Relaxed structures: Ga2AlN3

One point defect at a time was put into Ga2AlN3: N vacancy (next to 2 Al and 2 Ga); N vacancy (next to 4 Ga); O interstitial. The perfect cell has 30 atoms. Its lattice was held, and the atoms relaxed.

Ga2AlN3 (I-4m2), relaxed in PBE (VASP):
{"group": "I-4m2", "cell": {"a": 3.185, "c": 13.47}, "sites": [["Al", "2a", 0, 0, 0], ["Ga", "4e", 0, 0, 0.3354], ["N", "2c", 0, 0.5, 0.25], ["N", "4f", 0, 0.5, 0.5784]]}

A neutral N vacancy (next to 2 Al and 2 Ga) in Ga2AlN3 (I-4m2), 30-atom cell, relaxed in PBE (VASP):
29
Lattice="-3.1846 -6.3691 0 6.3691 -3.1846 0 -1.5923 4.7769 6.7348" pbc="T T T"
Al 3.232 -6.393 0.014
Al -0.048 -6.345 0.014
Al 0.008 -3.183 0.009
Al 3.185 -3.185 0.017
Al 6.361 -3.186 0.009
N -1.604 -6.359 1.077
N -1.581 -3.195 1.077
N 4.775 -3.224 1.051
N 1.594 -3.145 1.051
Ga 1.554 -4.821 2.126
Ga 4.815 -1.548 2.126
Ga -1.592 -4.777 2.242
Ga -1.6 -1.597 2.228
Ga 1.6 -1.588 2.228
N 3.155 -4.789 3.347
N 3.214 -1.58 3.347
N -0.001 -4.782 3.385
N 0 -1.592 3.372
N 0.001 1.597 3.385
Ga -3.192 -3.178 4.523
Ga 0.004 -3.181 4.518
Ga 3.185 -3.185 4.482
Ga -0.004 -0.004 4.518
Ga 3.192 -0.007 4.523
N -1.576 -3.165 5.706
N 1.594 -3.182 5.681
N -1.594 -0.002 5.681
N 1.576 -0.02 5.706
N -1.592 3.185 5.689

A neutral N vacancy (next to 4 Ga) in Ga2AlN3 (I-4m2), 30-atom cell, spin-polarized, relaxed in PBE (VASP):
{"group": "I-4", "cell": {"a": 7.121, "c": 13.47}, "sites": [["Al", "2a", 0, 0, 0], ["Al", "8g", 0.0996, 0.2995, 0.4996], ["Ga", "4e", 0, 0, 0.3339], ["Ga", "8g", 0.0924, 0.3157, 0.8388], ["Ga", "8g", 0.0965, 0.2973, 0.1652], ["N", "4f", 0, 0.5, 0.0793], ["N", "8g", 0.0987, 0.8032, 0.5782], ["N", "8g", 0.1027, 0.8017, 0.9227], ["N", "8g", 0.1112, 0.8029, 0.2486]]}

A neutral O interstitial in Ga2AlN3 (I-4m2), 30-atom cell, relaxed in PBE (VASP):
31
Lattice="-3.1846 -6.3691 0 6.3691 -3.1846 0 -1.5923 4.7769 6.7348" pbc="T T T"
O -1.335 -6.386 0.172
N 1.69 -6.375 1.023
N -1.521 -3.189 1.047
N 1.633 -3.17 1.04
N 4.741 -3.184 1.045
N 1.204 0.005 1.489
Ga 1.661 -4.786 2.181
Ga -1.552 -1.576 2.211
Ga 4.811 -1.601 2.197
Ga -1.579 -4.67 2.313
Ga 1.6 -1.688 2.318
N 0.081 -4.805 3.321
N 3.226 -4.772 3.366
N 0.001 -1.624 3.409
N 3.234 -1.609 3.361
N 0.001 1.668 3.388
Ga 0.096 0.045 4.448
Ga 0.096 -3.242 4.473
Ga 3.263 -3.194 4.531
Ga 3.235 -0.016 4.491
Ga -3.161 -3.148 4.557
N -1.473 -3.255 5.581
N 1.649 -0.004 5.649
N -1.449 0.059 5.594
N 1.642 -3.173 5.661
N -1.591 3.185 5.678
Al -1.252 -1.6 6.47
Al 1.692 -1.594 6.706
Al -1.535 1.596 6.712
Al 1.617 1.592 6.702
Al 4.751 1.596 6.726
